Relaxed structures: MgZrAuAg

In MgZrAuAg, every Au atom was replaced by Cu, Pd or Pt. Each began in the structure of MgZrAuAg, and the atoms and the lattice relaxed within its symmetry.

MgZrAuAg (F-43m), relaxed in LDA (Quantum ESPRESSO):
{"group": "F-43m", "cell": {"a": 6.574}, "sites": [["Ag", "4c", 0.25, 0.25, 0.25], ["Au", "4d", 0.25, 0.25, 0.75], ["Mg", "4a", 0, 0, 0], ["Zr", "4b", 0, 0, 0.5]]}

MgZrAuAg (F-43m), relaxed in mBEEF (VASP):
{"group": "F-43m", "cell": {"a": 6.659}, "sites": [["Ag", "4c", 0.25, 0.25, 0.25], ["Au", "4d", 0.25, 0.25, 0.75], ["Mg", "4a", 0, 0, 0], ["Zr", "4b", 0, 0, 0.5]]}

MgZrCuAg (F-43m), relaxed in PBEsol (VASP):
{"group": "F-43m", "cell": {"a": 6.501}, "sites": [["Ag", "4c", 0.25, 0.25, 0.25], ["Cu", "4d", 0.25, 0.25, 0.75], ["Mg", "4a", 0, 0, 0], ["Zr", "4b", 0, 0, 0.5]]}

MgZrCuAg (F-43m), relaxed in LDA (Quantum ESPRESSO):
{"group": "F-43m", "cell": {"a": 6.423}, "sites": [["Ag", "4c", 0.25, 0.25, 0.25], ["Cu", "4d", 0.25, 0.25, 0.75], ["Mg", "4a", 0, 0, 0], ["Zr", "4b", 0, 0, 0.5]]}

MgZrCuAg (F-43m), relaxed in mBEEF (VASP):
{"group": "F-43m", "cell": {"a": 6.531}, "sites": [["Ag", "4c", 0.25, 0.25, 0.25], ["Cu", "4d", 0.25, 0.25, 0.75], ["Mg", "4a", 0, 0, 0], ["Zr", "4b", 0, 0, 0.5]]}

MgZrPdAg (F-43m), relaxed in LDA (Quantum ESPRESSO):
{"group": "F-43m", "cell": {"a": 6.497}, "sites": [["Ag", "4c", 0.25, 0.25, 0.25], ["Mg", "4a", 0, 0, 0], ["Pd", "4d", 0.25, 0.25, 0.75], ["Zr", "4b", 0, 0, 0.5]]}

MgZrPdAg (F-43m), relaxed in mBEEF (VASP):
{"group": "F-43m", "cell": {"a": 6.594}, "sites": [["Ag", "4c", 0.25, 0.25, 0.25], ["Mg", "4a", 0, 0, 0], ["Pd", "4d", 0.25, 0.25, 0.75], ["Zr", "4b", 0, 0, 0.5]]}

MgZrPtAg (F-43m), relaxed in LDA (Quantum ESPRESSO):
{"group": "F-43m", "cell": {"a": 6.491}, "sites": [["Ag", "4c", 0.25, 0.25, 0.25], ["Mg", "4a", 0, 0, 0], ["Pt", "4d", 0.25, 0.25, 0.75], ["Zr", "4b", 0, 0, 0.5]]}

MgZrPtAg (F-43m), relaxed in mBEEF (VASP):
{"group": "F-43m", "cell": {"a": 6.564}, "sites": [["Ag", "4c", 0.25, 0.25, 0.25], ["Mg", "4a", 0, 0, 0], ["Pt", "4d", 0.25, 0.25, 0.75], ["Zr", "4b", 0, 0, 0.5]]}

MgZrCuAg (F-43m), held on the lattice of MgZrAuAg, relaxed in r2SCAN (VASP):
{"group": "F-43m", "cell": {"a": 6.691}, "sites": [["Ag", "4c", 0.25, 0.25, 0.25], ["Cu", "4d", 0.25, 0.25, 0.75], ["Mg", "4a", 0, 0, 0], ["Zr", "4b", 0, 0, 0.5]]}

MgZrCuAg (F-43m), held on the lattice of MgZrAuAg, relaxed in PBEsol (VASP):
{"group": "F-43m", "cell": {"a": 6.644}, "sites": [["Ag", "4c", 0.25, 0.25, 0.25], ["Cu", "4d", 0.25, 0.25, 0.75], ["Mg", "4a", 0, 0, 0], ["Zr", "4b", 0, 0, 0.5]]}

MgZrCuAg (F-43m), held on the lattice of MgZrAuAg, relaxed in LDA (Quantum ESPRESSO):
{"group": "F-43m", "cell": {"a": 6.573}, "sites": [["Ag", "4c", 0.25, 0.25, 0.25], ["Cu", "4d", 0.25, 0.25, 0.75], ["Mg", "4a", 0, 0, 0], ["Zr", "4b", 0, 0, 0.5]]}

MgZrCuAg (F-43m), held on the lattice of MgZrAuAg, relaxed in mBEEF (VASP):
{"group": "F-43m", "cell": {"a": 6.659}, "sites": [["Ag", "4c", 0.25, 0.25, 0.25], ["Cu", "4d", 0.25, 0.25, 0.75], ["Mg", "4a", 0, 0, 0], ["Zr", "4b", 0, 0, 0.5]]}
